Rb2InBiBrCl5 (P1)

This crystal was modelled from K2InBiCl6 (R3) by replacing K by Rb, then replacing 16.7% of the Cl by Br in an ordered pattern.

Method
Structure relaxed by HSE06 in the program VASP. Relaxed separately: r2SCAN (VASP) and the machine-learned potential PET-MAD-S 1.6.

Computing times, on virtual CPUs of a shared Intel Xeon server
Method | k-points | One run
HSE06 (VASP) | 2×2×2 | 5.3 min on 6 CPUs
r2SCAN (VASP) | 4×4×4 | 3.6 min on 4 CPUs
SOGGA11-X (VASP) | 2×2×2 | 2.2 min on 8 CPUs
PET-MAD-S 1.6 | n/a | under 1 s on 1 CPU
One run is the wall time to compute the 10-atom cell from scratch, at fixed geometry with those k-points, plus any analysis of its bands, orbitals and charges, which differs between methods. Semilocal runs correct the energies, forces and stresses of HSE06 (VASP) for a coarse k-mesh, and a single run's time leaves them out.

Spin-orbit coupling is left out of the properties listed below, though the crystal holds Bi. The formation energy's elemental references include the Br2 molecule. The HSE06 k-mesh is coarse, which can put its gap about 0.05 eV off.

Structure
The crystal is triclinic (P1). Its primitive cell in POSCAR format:
Rb2InBiBrCl5
1.0
3.9901 2.4498 6.7734
-3.8882 2.3928 6.7315
0.0013 -4.5839 6.6629
Br Cl Rb In Bi
1 5 2 1 1
Direct
0.9798 0.1442 0.5323
0.1666 0.5472 0.9726
0.5619 0.973 0.1563
0.4311 0.0915 0.6299
0.0855 0.6244 0.4355
0.6154 0.4351 0.0974
0.0154 0.012 0.0134
0.4996 0.5338 0.516
0.7886 0.7892 0.8002
0.3062 0.2997 0.2963

Properties
Method | Band gap (eV) | Formation energy (eV/atom) | Volume per atom (Å³) | Bulk modulus (GPa)
HSE06 | 2.81 | −1.422 | 37.09 | n/a
r2SCAN | 2.18 | −1.549 | 35.71 | n/a
PET-MAD-S 1.6 | n/a | −1.577 | 35.62 | 14

In HSE06 the gap is direct; the valence edge is mainly Cl p and In s. SOGGA11-X typically makes a semiconductor's gap 1.6 eV too wide. The hybrid SOGGA11-X in the program VASP disagrees on the band gap, giving 4.35 eV.

Stability
At 0 K, PET-MAD-S 1.6 finds a vibration that is very soft or unstable.